Relaxed structures: Nb10FeCo

In Nb10FeCo, every Nb atom was replaced by Ti, V, Cr or Ta. Each began in the structure of Nb10FeCo, and the atoms and the lattice relaxed within its symmetry.

Ti10FeCo (I4/mmm), relaxed in PBEsol (Quantum ESPRESSO):
{"group": "I4/mmm", "cell": {"a": 4.141, "c": 21.278}, "sites": [["Co", "2b", 0, 0, 0.5], ["Fe", "2a", 0, 0, 0], ["Ti", "4d", 0, 0.5, 0.25], ["Ti", "4e", 0, 0, 0.1569], ["Ti", "4e", 0, 0, 0.3426], ["Ti", "8g", 0, 0.5, 0.069]]}

V10FeCo (I4/mmm), spin-polarized, relaxed in PBEsol (Quantum ESPRESSO):
{"group": "I4/mmm", "cell": {"a": 4.114, "c": 17.489}, "sites": [["Co", "2b", 0, 0, 0.5], ["Fe", "2a", 0, 0, 0], ["V", "4d", 0, 0.5, 0.25], ["V", "4e", 0, 0, 0.1649], ["V", "4e", 0, 0, 0.3346], ["V", "8g", 0, 0.5, 0.0808]]}

Cr10FeCo (I4/mmm), spin-polarized, relaxed in PBEsol (Quantum ESPRESSO):
{"group": "I4/mmm", "cell": {"a": 3.988, "c": 16.719}, "sites": [["Co", "2b", 0, 0, 0.5], ["Cr", "4d", 0, 0.5, 0.25], ["Cr", "4e", 0, 0, 0.1663], ["Cr", "4e", 0, 0, 0.3349], ["Cr", "8g", 0, 0.5, 0.0845], ["Fe", "2a", 0, 0, 0]]}

Ta10FeCo (I4/mmm), spin-polarized, relaxed in PBEsol (Quantum ESPRESSO):
{"group": "I4/mmm", "cell": {"a": 4.505, "c": 19.297}, "sites": [["Co", "2b", 0, 0, 0.5], ["Fe", "2a", 0, 0, 0], ["Ta", "4d", 0, 0.5, 0.25], ["Ta", "4e", 0, 0, 0.1631], ["Ta", "4e", 0, 0, 0.3364], ["Ta", "8g", 0, 0.5, 0.0756]]}

V10FeCo (I4/mmm), held on the lattice of Nb10FeCo, spin-polarized, relaxed in r2SCAN (VASP) (doubtful):
{"group": "I4/mmm", "cell": {"a": 4.596, "c": 19.199}, "sites": [["Co", "2b", 0, 0, 0.5], ["Fe", "2a", 0, 0, 0], ["V", "4d", 0, 0.5, 0.25], ["V", "4e", 0, 0, 0.1635], ["V", "4e", 0, 0, 0.3356], ["V", "8g", 0, 0.5, 0.0813]]}

V10FeCo (I4/mmm), held on the lattice of Nb10FeCo, spin-polarized, relaxed in PBEsol (Quantum ESPRESSO) (doubtful):
{"group": "I4/mmm", "cell": {"a": 4.527, "c": 19.023}, "sites": [["Co", "2b", 0, 0, 0.5], ["Fe", "2a", 0, 0, 0], ["V", "4d", 0, 0.5, 0.25], ["V", "4e", 0, 0, 0.1654], ["V", "4e", 0, 0, 0.3334], ["V", "8g", 0, 0.5, 0.0828]]}
